KLaSn2Se6 (P4/mmm)

KLaSn2Se6 was derived from KLaHf2O6 (P4/mmm; itself made from SrTiO3 by substitution) by replacing O by Se, then replacing Hf by Sn.

Method
VASP relaxed the cell in PBEsol, with PBE PAW potentials (K_sv, Se, Sn_d, La), a 450 eV cutoff, Gaussian smearing of 0.1 eV. A copy was also relaxed with the machine-learned potential PET-OMat-S and r2SCAN (our DFT code).

Computing times, on virtual CPUs of a shared Intel Xeon (Granite Rapids) server
Method | k-points | One run
PBEsol (VASP) | 6×6×3 | not given
r2SCAN (our DFT code) | 6×6×3 | 61 s on 1 CPU
HSE03 (VASP) | 3×3×2 | not given
PET-OMat-S | n/a | under 1 s on 1 CPU
One run is the wall time to compute the 10-atom cell from scratch, at fixed geometry with those k-points, plus any analysis of its bands, orbitals and charges, which differs between methods.

A machine-learned potential finds that this structure, once disturbed, distorts and gains at least 34 meV per atom. The density of states is a broadened average over interpolated bands, and can be 20% or more from the value at the Fermi level itself.

Structure
The crystal is tetragonal (P4/mmm). Its primitive cell in POSCAR format:
KLaSn2Se6
1.0
5.1236 0 0
0 5.1236 0
0 0 10.9238
Se K La Sn
6 1 1 2
Direct
0 0.5 0.3226
0.5 0 0.3226
0.5 0.5 0
0 0.5 0.6774
0.5 0 0.6774
0.5 0.5 0.5
0 0 0
0 0 0.5
0.5 0.5 0.242
0.5 0.5 0.758

Stability
At 0 K, PET-OMat-S finds it unstable, with imaginary vibration at the zone centre (down to 53i cm⁻¹).

Properties
Formation energy (eV/atom): PBEsol gives −0.782, PET-OMat-S gives −0.772, r2SCAN gives −0.896
Volume per atom (Å³): PBEsol gives 28.68, PET-OMat-S gives 30.03, r2SCAN gives 29.16
Bulk modulus (GPa): PET-OMat-S gives 43
Density of states at E_F (states/eV per atom): PBEsol gives 0.30, r2SCAN gives 0.22

It has no band gap in PBEsol, and the states at the Fermi level are mainly Se p.